Relaxed structures: LaCu4Ga6

One point defect at a time was put into LaCu4Ga6: Cu vacancy (9-fold site); La-on-Cu antisite (8-fold site); Ga vacancy (12-fold site). The perfect cell has 33 atoms. Its lattice was held, and the atoms relaxed.

LaCu4Ga6 (P-6m2), relaxed in r2SCAN:
{"group": "P-6m2", "cell": {"a": 7.048, "c": 4.088}, "sites": [["Cu", "1c", "1/3", "2/3", 0], ["Cu", "3k", 0.4225, 0.2113, 0.5], ["Ga", "3j", 0.5361, 0.0722, 0], ["Ga", "3k", 0.2002, 0.4004, 0.5], ["La", "1a", 0, 0, 0]]}

LaCu4Ga6 (P-6m2), relaxed in PBEsol:
{"group": "P-6m2", "cell": {"a": 7.02, "c": 4.051}, "sites": [["Cu", "1c", "1/3", "2/3", 0], ["Cu", "3k", 0.4223, 0.2111, 0.5], ["Ga", "3j", 0.5356, 0.0712, 0], ["Ga", "3k", 0.1991, 0.3983, 0.5], ["La", "1a", 0, 0, 0]]}

LaCu4Ga6 (P-6m2), relaxed in r2SCAN+D4:
{"group": "P-6m2", "cell": {"a": 7.01, "c": 4.07}, "sites": [["Cu", "1c", "1/3", "2/3", 0], ["Cu", "3k", 0.4221, 0.2111, 0.5], ["Ga", "3j", 0.5361, 0.0721, 0], ["Ga", "3k", 0.2001, 0.4003, 0.5], ["La", "1a", 0, 0, 0]]}

A neutral Cu vacancy (9-fold site) in LaCu4Ga6 (P-6m2), 33-atom cell, relaxed in r2SCAN:
{"group": "R32", "cell": {"a": 12.208, "c": 12.263}, "sites": [["Cu", "6c", 0, 0, 0.1656], ["Cu", "9d", 0, 0.4565, 0], ["Cu", "18f", 0.0026, 0.456, 0.3328], ["Ga", "9d", 0, 0.8661, 0], ["Ga", "9e", 0, 0.1883, 0.5], ["Ga", "18f", 0.0007, 0.8705, 0.3361], ["Ga", "18f", 0.0016, 0.2058, 0.1655], ["La", "9e", 0, 0.6671, 0.5]]}

A neutral Cu vacancy (9-fold site) in LaCu4Ga6 (P-6m2), 33-atom cell, relaxed in PBEsol:
{"group": "R32", "cell": {"a": 12.159, "c": 12.154}, "sites": [["Cu", "6c", 0, 0, 0.3343], ["Cu", "9e", 0, 0.4566, 0.5], ["Cu", "18f", 0.0026, 0.4562, 0.8328], ["Ga", "9d", 0, 0.1859, 0], ["Ga", "9e", 0, 0.865, 0.5], ["Ga", "18f", 0.0006, 0.8691, 0.8354], ["Ga", "18f", 0.0019, 0.2057, 0.6656], ["La", "9d", 0, 0.6673, 0]]}

A neutral La-on-Cu antisite (8-fold site) in LaCu4Ga6 (P-6m2), 33-atom cell, relaxed in r2SCAN:
33
Lattice="7.0483 0 4.0877 -3.5242 6.104 4.0877 -3.5242 -6.104 4.0877" pbc="T T T"
Ga 1.231 -2.601 3.725
Ga -1.277 -3.359 4.123
La 6.915 -0.01 4.126
La -0.119 0.182 4.14
Ga 3.534 0.405 4.084
Ga -3.404 0.454 4.111
Ga 2.201 2.805 4.113
Ga -2.147 2.824 4.198
Cu 3.551 -2.152 4.258
Cu -3.411 -1.957 4.258
Cu 0.031 3.961 4.269
Cu -4.838 1.205 5.934
Cu -3.756 3.603 5.957
Cu -0.147 -2.456 6.135
Ga 2.095 -1.354 6.071
Cu 2.226 1.18 6.081
Ga -1.378 5.059 6.077
Cu -1.401 -4.755 6.19
Ga -3.529 -3.613 6.193
Ga -4.98 -1.372 6.181
Ga 4.855 -1.048 6.208
Cu 4.824 1.353 6.16
Cu 3.561 3.451 6.151
Ga -2.158 -1.073 6.324
Ga 1.417 4.549 6.277
Ga 3.9 -3.496 6.395
Cu -2.337 1.384 6.398
Ga -0.093 2.333 6.358
Ga -4.067 0.198 7.92
La 0.258 -0.233 8.131
Ga 2.136 2.713 8.063
Ga 1.466 -3.262 8.215
La -2.092 1.317 9.621

A neutral La-on-Cu antisite (8-fold site) in LaCu4Ga6 (P-6m2), 33-atom cell, relaxed in PBEsol:
33
Lattice="7.0202 0 4.0515 -3.5101 6.0797 4.0515 -3.5101 -6.0797 4.0515" pbc="T T T"
Ga 1.219 -2.582 3.735
Ga 3.531 0.382 4.028
Ga -1.295 -3.298 4.099
La 6.874 -0.028 4.076
La -0.122 0.177 4.103
Ga -3.394 0.459 4.07
Ga -2.119 2.807 4.147
Ga 2.175 2.792 4.071
Cu 3.54 -2.163 4.233
Cu -3.406 -1.932 4.233
Cu 0.03 3.969 4.224
Cu -4.827 1.22 5.885
Cu -3.706 3.591 5.905
Ga 2.098 -1.323 6.033
Cu 2.214 1.187 6.021
Ga -1.405 5.029 6.024
Cu -1.379 -4.741 6.124
Ga -3.51 -3.614 6.13
Cu -0.11 -2.458 6.091
Ga -4.961 -1.361 6.131
Cu 4.808 1.336 6.081
Cu 3.548 3.432 6.081
Ga 4.863 -1.068 6.158
Ga 1.406 4.538 6.218
Ga -2.12 -1.065 6.285
Cu -2.337 1.382 6.337
Ga -0.095 2.311 6.304
Ga 3.84 -3.507 6.367
Ga -4.089 0.224 7.87
Ga 2.134 2.718 7.998
Ga 1.461 -3.26 8.101
La 0.263 -0.223 8.078
La -2.069 1.277 9.498

A neutral Ga vacancy (12-fold site) in LaCu4Ga6 (P-6m2), 33-atom cell, relaxed in r2SCAN:
32
Lattice="7.0483 0 4.0877 -3.5242 6.104 4.0877 -3.5242 -6.104 4.0877" pbc="T T T"
Cu -3.477 -2.05 4.033
La -3.498 -6.076 4.096
Ga -1.352 -3.279 4.099
Cu 3.516 -2.03 4.088
La -0.007 0.004 4.088
Ga -3.547 0.414 4.121
Ga 3.552 0.454 4.079
Ga -2.132 2.865 4.054
Cu 0.037 4.036 4.142
Cu -1.312 -4.799 6.129
Cu 1.285 -4.811 6.132
Ga 3.542 -3.69 6.106
Ga -3.605 -3.519 6.125
Cu -0.024 -2.568 6.134
Ga -2.279 -1.223 6.138
Ga 4.943 -1.225 6.108
Cu 2.232 1.249 6.137
Cu -4.779 1.334 6.129
Cu -2.236 1.29 6.119
Cu 4.813 1.291 6.144
Cu -3.49 3.547 6.126
Cu 3.504 3.472 6.134
Ga -1.38 4.897 6.104
Ga 2.117 -1.253 6.159
Ga 0.008 2.436 6.155
Ga 1.443 4.882 6.157
Ga -3.545 0.387 8.139
Ga -1.36 -3.293 8.164
Ga 1.416 -3.228 8.212
La -0.011 -0.036 8.167
Ga -2.142 2.801 8.184
Ga 2.14 2.834 8.175

A neutral Ga vacancy (12-fold site) in LaCu4Ga6 (P-6m2), 33-atom cell, relaxed in PBEsol:
32
Lattice="7.0202 0 4.0515 -3.5101 6.0797 4.0515 -3.5101 -6.0797 4.0515" pbc="T T T"
Ga 3.536 0.447 4.045
Ga -2.117 2.861 4.019
La -3.485 -6.054 4.057
Ga -1.358 -3.264 4.059
Cu 3.505 -2.023 4.051
La -0.007 0.004 4.051
Ga -3.536 0.403 4.084
Cu 0.033 4.026 4.106
Cu -1.311 -4.782 6.076
Cu 1.279 -4.792 6.077
Ga 3.526 -3.689 6.053
Ga -3.58 -3.523 6.073
Cu -0.024 -2.553 6.078
Ga -2.249 -1.218 6.081
Ga 2.098 -1.237 6.097
Ga 4.935 -1.213 6.055
Cu -4.768 1.308 6.075
Cu -2.225 1.282 6.062
Cu 2.224 1.25 6.082
Cu 4.797 1.285 6.092
Ga 0.008 2.412 6.099
Cu -3.481 3.529 6.072
Cu 3.503 3.475 6.08
Ga -1.39 4.881 6.057
Ga 1.448 4.87 6.101
Cu 3.55 -2.042 8.048
Ga -1.363 -3.271 8.095
Ga 1.41 -3.209 8.138
La -0.01 -0.034 8.097
Ga -3.536 0.383 8.068
Ga -2.129 2.794 8.109
Ga 2.132 2.822 8.103

A neutral Ga vacancy (12-fold site) in LaCu4Ga6 (P-6m2), 33-atom cell, relaxed in r2SCAN+D4:
32
Lattice="7.0104 0 4.0697 -3.5052 6.0712 4.0697 -3.5052 -6.0712 4.0697" pbc="T T T"
Ga -2.12 2.849 4.038
La -3.476 -6.048 4.075
Ga -1.349 -3.262 4.079
Cu 3.498 -2.02 4.07
La -0.007 0.004 4.07
Ga -3.527 0.412 4.102
Ga 3.531 0.451 4.061
Cu 0.032 4.017 4.122
Cu -1.31 -4.773 6.103
Cu 1.28 -4.786 6.105
Ga 3.524 -3.672 6.081
Ga -3.587 -3.501 6.097
Cu -0.027 -2.55 6.106
Ga -2.267 -1.214 6.112
Ga 2.105 -1.245 6.129
Ga 4.918 -1.219 6.081
Cu 2.219 1.244 6.109
Cu -4.758 1.313 6.102
Cu -2.221 1.282 6.093
Cu 4.79 1.282 6.116
Ga 0.009 2.422 6.128
Cu -3.473 3.527 6.1
Cu 3.495 3.464 6.107
Ga -1.374 4.871 6.08
Ga 1.436 4.855 6.128
Ga -1.355 -3.272 8.13
Cu 3.548 -2.037 8.087
La -0.006 -0.037 8.134
Ga -3.525 0.386 8.106
Ga -2.13 2.788 8.148
Ga 2.13 2.818 8.139
Ga 1.408 -3.211 8.173
